Relaxed structures: TaNbN2

In TaNbN2, one N atom in 16 (next to 2 Nb and 4 Ta) was replaced by C or P. All runs used one cell of 32 atoms, in which the atoms and the lattice relaxed.

C substituting for N (next to 2 Nb and 4 Ta) in TaNbN2 (Pmm2), 1 in 16, relaxed in LDA (VASP):
{"group": "Fmm2", "cell": {"a": 11.387, "b": 11.688, "c": 10.127}, "sites": [["C", "4a", 0, 0, 0.1657], ["N", "4a", 0, 0, 0.6651], ["N", "8b", 0.25, 0.25, 0.1659], ["N", "8c", 0, 0.1252, 0.4189], ["N", "8c", 0, 0.1255, 0.9176], ["N", "8c", 0, 0.2492, 0.6648], ["N", "8d", 0.2494, 0, 0.665], ["N", "16e", 0.25, 0.1252, 0.9179], ["Nb", "8d", 0.1249, 0, 0.3337], ["Nb", "8d", 0.125, 0, 0.8338], ["Nb", "16e", 0.125, 0.2499, 0.3336], ["Ta", "16e", 0.1246, 0.1251, 0.0829], ["Ta", "16e", 0.125, 0.1249, 0.5831]]}

P substituting for N (next to 2 Nb and 4 Ta) in TaNbN2 (Pmm2), 1 in 16, relaxed in LDA (VASP):
{"group": "Fmm2", "cell": {"a": 11.51, "b": 11.787, "c": 10.21}, "sites": [["N", "4a", 0, 0, 0.6668], ["N", "8b", 0.25, 0.25, 0.1666], ["N", "8c", 0, 0.1238, 0.4206], ["N", "8c", 0, 0.128, 0.9165], ["N", "8c", 0, 0.2482, 0.6636], ["N", "8d", 0.247, 0, 0.6655], ["N", "16e", 0.2495, 0.1265, 0.917], ["Nb", "8d", 0.1239, 0, 0.8339], ["Nb", "8d", 0.1301, 0, 0.3421], ["Nb", "16e", 0.1245, 0.2487, 0.3325], ["P", "4a", 0, 0, 0.1678], ["Ta", "16e", 0.1242, 0.124, 0.5843], ["Ta", "16e", 0.1292, 0.1317, 0.0782]]}
